Relaxed structures: InAlP2

One point defect at a time was put into InAlP2: P vacancy (site 3 of 6); P vacancy (site 5 of 6); O interstitial. The perfect cell has 24 atoms. Its lattice was held, and the atoms relaxed.

A neutral P vacancy (site 3 of 6) in InAlP2 (Pmm2), 24-atom cell, relaxed in r2SCAN:
23
Lattice="-4.0182 4.0183 0 4.0182 4.0183 0 0 -4.0183 -17.0846" pbc="T T T"
P -1.965 0.004 -15.621
P 2.054 -0.012 -15.621
In -2.072 2.005 -14.06
In 1.948 2.005 -14.087
P -0.097 -2.013 -12.471
P -0.067 2.005 -12.469
Al -0.146 -0.009 -11.158
Al -0.146 4.019 -11.158
P 1.85 -0.103 -9.774
P -2.169 0.095 -9.774
Al 1.39 2.005 -8.872
Al -2.346 2.005 -8.1
P -0.147 2.005 -7.184
In 0.275 -0.257 -5.978
In 0.275 4.268 -5.978
P -1.763 4.049 -4.346
P 2.255 3.98 -4.346
Al -1.792 2.005 -3.056
Al 2.145 2.005 -3.008
P 0.144 2.005 -1.659
P 0.164 6.024 -1.717
In -3.951 3.996 -0.121
In 0.067 4.033 -0.121

A neutral P vacancy (site 3 of 6) in InAlP2 (Pmm2), 24-atom cell, relaxed in PBEsol:
23
Lattice="-4.0099 4.0099 0 4.0099 4.0099 0 0 -4.0099 -16.9923" pbc="T T T"
P -1.96 0.007 -15.538
P 2.05 -0.014 -15.538
In -2.06 2.001 -13.977
In 1.956 2.001 -14.012
P -0.088 -2.009 -12.402
P -0.051 2.001 -12.403
Al -0.132 -0.006 -11.088
Al -0.132 4.008 -11.088
P 1.86 -0.117 -9.708
P -2.149 0.109 -9.708
Al 1.395 2.001 -8.822
Al -2.359 2.001 -8.054
P -0.157 2.001 -7.134
In 0.263 -0.267 -5.955
In 0.263 4.27 -5.955
P -1.767 4.041 -4.34
P 2.243 3.971 -4.34
Al -1.796 2.001 -3.049
Al 2.126 2.001 -2.996
P 0.157 6.011 -1.715
P 0.134 2.001 -1.646
In -3.946 3.984 -0.119
In 0.064 4.028 -0.119

A neutral P vacancy (site 5 of 6) in InAlP2 (Pmm2), 24-atom cell, relaxed in r2SCAN:
23
Lattice="-4.0182 4.0183 0 4.0182 4.0183 0 0 -4.0183 -17.0846" pbc="T T T"
P -2.232 -0.066 -15.759
P 1.872 -0.007 -15.722
In -2.159 1.969 -14.205
In 1.965 1.99 -14.157
P -0.095 1.994 -12.61
P -0.073 -2.014 -12.548
Al -0.049 0.012 -11.265
Al -0.055 3.995 -11.273
P -2.051 0.003 -9.911
P 1.972 0.01 -9.904
Al -2.017 2.017 -8.581
Al 1.999 2.023 -8.572
P -0.002 2.028 -7.229
P 0.009 6.057 -7.246
In 0.075 0.019 -5.66
In 0.057 4.056 -5.681
P 2.069 3.999 -4.07
P -1.927 4.146 -4.036
Al -1.551 2.054 -3.063
Al 2.188 2.091 -2.523
P 0.066 1.998 -1.443
In -0.227 7.663 -0.319
In -0.18 4.251 -0.17

A neutral P vacancy (site 5 of 6) in InAlP2 (Pmm2), 24-atom cell, relaxed in PBEsol:
23
Lattice="-4.0099 4.0099 0 4.0099 4.0099 0 0 -4.0099 -16.9923" pbc="T T T"
P -2.208 -0.047 -15.688
P 1.875 0.007 -15.669
In -2.149 1.984 -14.143
In 1.978 1.995 -14.1
P -0.086 1.997 -12.568
P -0.066 -2.005 -12.493
Al -0.046 0.021 -11.212
Al -0.049 3.986 -11.219
P -2.045 0.003 -9.859
P 1.97 0.01 -9.855
Al -2.017 2.012 -8.529
Al 1.998 2.016 -8.518
P -0.006 2.019 -7.182
P 0.007 6.037 -7.188
In 0.056 0.018 -5.614
In 0.046 4.033 -5.63
P 2.053 3.969 -4.027
P -1.94 4.126 -4.007
Al -1.608 2.037 -2.996
Al 2.193 2.057 -2.502
P 0.068 1.992 -1.421
In -0.197 7.644 -0.321
In -0.172 4.27 -0.203

A neutral O interstitial in InAlP2 (Pmm2), 24-atom cell, relaxed in r2SCAN:
25
Lattice="-4.0182 4.0183 0 4.0182 4.0183 0 0 -4.0183 -17.0846" pbc="T T T"
P -1.996 0.005 -15.683
P 2.022 -0.005 -15.683
In -1.915 2.009 -14.167
In 2.134 2.009 -14.181
P 0.126 2.009 -12.664
P 0.116 -2.009 -12.619
Al 0.167 0.023 -11.374
Al 0.167 3.995 -11.374
P -1.829 0.002 -10.068
P 2.19 -0.002 -10.068
Al -1.867 2.009 -8.758
Al 2.441 2.009 -8.788
O 1.291 2.009 -7.52
P 0.276 6.027 -7.351
P -0.246 2.009 -7.085
In -0.191 -0.096 -5.719
In -0.191 4.114 -5.719
P 1.842 3.982 -4.187
P -2.176 4.054 -4.187
Al -2.079 2.009 -2.948
Al 1.889 2.009 -2.886
P -0.066 6.027 -1.667
P -0.096 2.009 -1.616
In -0.001 -0.016 -0.115
In -0.001 4.035 -0.115

A neutral O interstitial in InAlP2 (Pmm2), 24-atom cell, relaxed in PBEsol:
25
Lattice="-4.0099 4.0099 0 4.0099 4.0099 0 0 -4.0099 -16.9923" pbc="T T T"
P -1.997 0.006 -15.601
P 2.013 -0.006 -15.601
In -1.919 2.005 -14.096
In 2.125 2.005 -14.11
P 0.11 -2.005 -12.557
P 0.118 2.005 -12.607
Al 0.162 0.023 -11.318
Al 0.162 3.986 -11.318
P -1.831 -0.004 -10.018
P 2.179 0.004 -10.018
Al -1.837 2.005 -8.725
Al 2.459 2.005 -8.733
O 1.334 2.005 -7.426
P -3.702 2.005 -7.3
P -0.226 2.005 -7.041
In -0.207 -0.102 -5.688
In -0.207 4.112 -5.688
P -2.187 4.048 -4.167
P 1.822 3.971 -4.167
Al -2.075 2.005 -2.94
Al 1.881 2.005 -2.865
P -0.066 6.015 -1.66
P -0.103 2.005 -1.602
In -0.005 -0.019 -0.116
In -0.005 4.029 -0.116
